Relaxed structures: Mg3RhPt2In3

One point defect at a time was put into Mg3RhPt2In3: Pt-on-Rh antisite; Mg-on-In antisite; In-on-Pt antisite. The perfect cell has 54 atoms. Its lattice was held, and the atoms relaxed.

Mg3RhPt2In3 (P31m), relaxed in PBEsol:
{"group": "P31m", "cell": {"a": 7.682, "c": 3.154}, "sites": [["In", "3c", 0, 0.7161, 0.4997], ["Mg", "3c", 0, 0.3843, 0.0002], ["Pt", "2b", "1/3", "2/3", 0.5003], ["Rh", "1a", 0, 0, 0.9999]]}

A neutral Pt-on-Rh antisite in Mg3RhPt2In3 (P31m), 54-atom cell, relaxed in PBEsol:
{"group": "R3m", "cell": {"a": 13.305, "c": 18.924}, "sites": [["In", "9b", 0.1891, 0.0945, 0.2511], ["In", "9b", 0.1892, 0.0946, 0.7489], ["In", "9b", 0.1899, 0.0949, 0.4172], ["In", "9b", 0.1902, 0.0951, 0.915], ["In", "9b", 0.1902, 0.0951, 0.583], ["In", "9b", 0.1904, 0.0952, 0.0852], ["Mg", "9b", 0.0767, 0.5383, 0.333], ["Mg", "9b", 0.0772, 0.5386, 0.1663], ["Mg", "9b", 0.0774, 0.5387, 0.8337], ["Mg", "9b", 0.0774, 0.5387, 0.0002], ["Mg", "9b", 0.0775, 0.5388, 0.4998], ["Mg", "9b", 0.0776, 0.5388, 0.6667], ["Pt", "3a", 0, 0, 0.0001], ["Pt", "18c", 0.0002, 0.3329, 0.917], ["Pt", "18c", 0.0004, 0.3336, 0.7495], ["Rh", "3a", 0, 0, 0.1684], ["Rh", "3a", 0, 0, 0.3352], ["Rh", "3a", 0, 0, 0.5002], ["Rh", "3a", 0, 0, 0.6648], ["Rh", "3a", 0, 0, 0.8314]]}

A neutral Mg-on-In antisite in Mg3RhPt2In3 (P31m), 54-atom cell, relaxed in PBEsol:
54
Lattice="7.6818 0 6.308 -3.8409 6.6527 6.308 -3.8409 -6.6527 6.308" pbc="T T T"
Mg 2.941 0 3.126
Mg -1.503 -2.55 3.164
Rh -0.023 0 3.151
Mg -1.503 2.55 3.164
In -2.756 -4.758 4.737
In 1.077 -1.889 4.728
In -2.191 0 4.73
In 5.518 0 4.678
In 1.077 1.889 4.728
In -2.756 4.758 4.737
Mg -1.509 -2.541 6.321
Rh -0.018 0 6.315
Mg 2.953 0 6.267
Mg -1.509 2.541 6.321
Pt 3.846 -2.206 7.799
Pt 3.846 2.206 7.799
In -2.757 -4.766 7.891
Pt 0.014 -4.448 7.887
In 1.093 -1.882 7.878
In -2.193 0 7.911
In 5.499 0 7.853
In 1.093 1.882 7.878
Pt 0.014 4.448 7.887
In -2.757 4.766 7.891
Pt -3.837 -2.222 7.971
Pt -3.837 2.222 7.971
Mg 2.396 -4.076 9.441
Mg 2.961 0 9.447
Mg 2.396 4.076 9.441
Mg -1.485 -2.545 9.482
Mg -4.726 0 9.498
Rh -0.007 0 9.465
Mg -1.485 2.545 9.482
Pt 0.005 -4.445 10.956
Pt 3.833 -2.209 11.045
In 1.09 -1.885 11.031
In 1.09 1.885 11.031
Pt 3.833 2.209 11.045
Pt 0.005 4.445 10.956
Pt -3.842 -2.209 11.121
In -2.171 0 11.093
Pt -3.842 2.209 11.121
Mg 2.375 -4.084 12.602
Mg -1.458 -2.563 12.613
Mg -4.744 0 12.645
Rh 0.016 0 12.633
Mg 2.964 0 12.635
Mg -1.458 2.563 12.613
Mg 2.375 4.084 12.602
In 1.094 -1.895 14.19
Mg -2.147 0 14.195
In 1.094 1.895 14.19
Rh 0.021 0 15.753
Rh -0.006 0 18.917

A neutral In-on-Pt antisite in Mg3RhPt2In3 (P31m), 54-atom cell, relaxed in PBEsol:
{"group": "R3", "cell": {"a": 13.305, "c": 18.924}, "sites": [["In", "3a", 0, 0, 0.5813], ["In", "9b", 0.184, 0.767, 0.2499], ["In", "9b", 0.1883, 0.7601, 0.9169], ["In", "9b", 0.1888, 0.7597, 0.085], ["In", "9b", 0.1896, 0.7593, 0.7511], ["In", "9b", 0.1901, 0.7593, 0.5837], ["In", "9b", 0.1907, 0.7596, 0.4142], ["Mg", "9b", 0.0738, 0.2, 0.3339], ["Mg", "9b", 0.0751, 0.2037, 0.166], ["Mg", "9b", 0.0762, 0.2036, 0.8333], ["Mg", "9b", 0.0778, 0.2069, 0.0004], ["Mg", "9b", 0.0817, 0.2176, 0.6684], ["Mg", "9b", 0.0817, 0.2195, 0.4976], ["Pt", "3a", 0, 0, 0.0827], ["Pt", "3a", 0, 0, 0.247], ["Pt", "3a", 0, 0, 0.4214], ["Pt", "3a", 0, 0, 0.7465], ["Pt", "3a", 0, 0, 0.92], ["Pt", "9b", 0.0001, 0.3324, 0.0829], ["Pt", "9b", 0.0008, 0.3361, 0.5835], ["Rh", "9b", 0.0007, 0.6684, 0.0008], ["Rh", "9b", 0.0031, 0.6672, 0.4994]]}
